Relaxed structures: ZnS

In ZnS, one S atom in 24 (site 3 of 4) was replaced by Sb or Te. All runs used one cell of 48 atoms, in which the atoms and the lattice relaxed.

Sb substituting for S (site 3 of 4) in ZnS (P63mc), 1 in 24, spin-polarized, relaxed in PBE (VASP):
{"group": "P31m", "cell": {"a": 6.692, "c": 25.427}, "sites": [["S", "1a", 0, 0, 0.4699], ["S", "1a", 0, 0, 0.842], ["S", "2b", "1/3", "2/3", 0.2181], ["S", "2b", "1/3", "2/3", 0.4726], ["S", "2b", "1/3", "2/3", 0.8425], ["S", "3c", 0, 0.3308, 0.9657], ["S", "3c", 0, 0.3337, 0.7185], ["S", "3c", 0, 0.3392, 0.3482], ["S", "3c", 0, 0.6608, 0.0892], ["S", "3c", 0, 0.6674, 0.5951], ["Sb", "1a", 0, 0, 0.2165], ["Zn", "1a", 0, 0, 0.1162], ["Zn", "1a", 0, 0, 0.376], ["Zn", "1a", 0, 0, 0.7492], ["Zn", "2b", "1/3", "2/3", 0.1223], ["Zn", "2b", "1/3", "2/3", 0.3804], ["Zn", "2b", "1/3", "2/3", 0.7496], ["Zn", "3c", 0, 0.3327, 0.8731], ["Zn", "3c", 0, 0.3338, 0.6259], ["Zn", "3c", 0, 0.3572, 0.2555], ["Zn", "3c", 0, 0.6627, 0.9965], ["Zn", "3c", 0, 0.669, 0.5024]]}

Te substituting for S (site 3 of 4) in ZnS (P63mc), 1 in 24, relaxed in PBE (VASP):
{"group": "P31m", "cell": {"a": 6.704, "c": 25.309}, "sites": [["S", "1a", 0, 0, 0.4695], ["S", "1a", 0, 0, 0.8426], ["S", "2b", "1/3", "2/3", 0.2181], ["S", "2b", "1/3", "2/3", 0.4719], ["S", "2b", "1/3", "2/3", 0.8429], ["S", "3c", 0, 0.3314, 0.9666], ["S", "3c", 0, 0.3336, 0.7187], ["S", "3c", 0, 0.3386, 0.3472], ["S", "3c", 0, 0.6619, 0.0905], ["S", "3c", 0, 0.6673, 0.5949], ["Te", "1a", 0, 0, 0.2187], ["Zn", "1a", 0, 0, 0.1161], ["Zn", "1a", 0, 0, 0.3753], ["Zn", "1a", 0, 0, 0.7492], ["Zn", "2b", "1/3", "2/3", 0.1236], ["Zn", "2b", "1/3", "2/3", 0.3792], ["Zn", "2b", "1/3", "2/3", 0.7495], ["Zn", "3c", 0, 0.3329, 0.8734], ["Zn", "3c", 0, 0.3338, 0.6255], ["Zn", "3c", 0, 0.362, 0.2541], ["Zn", "3c", 0, 0.6634, 0.9972], ["Zn", "3c", 0, 0.6686, 0.5017]]}
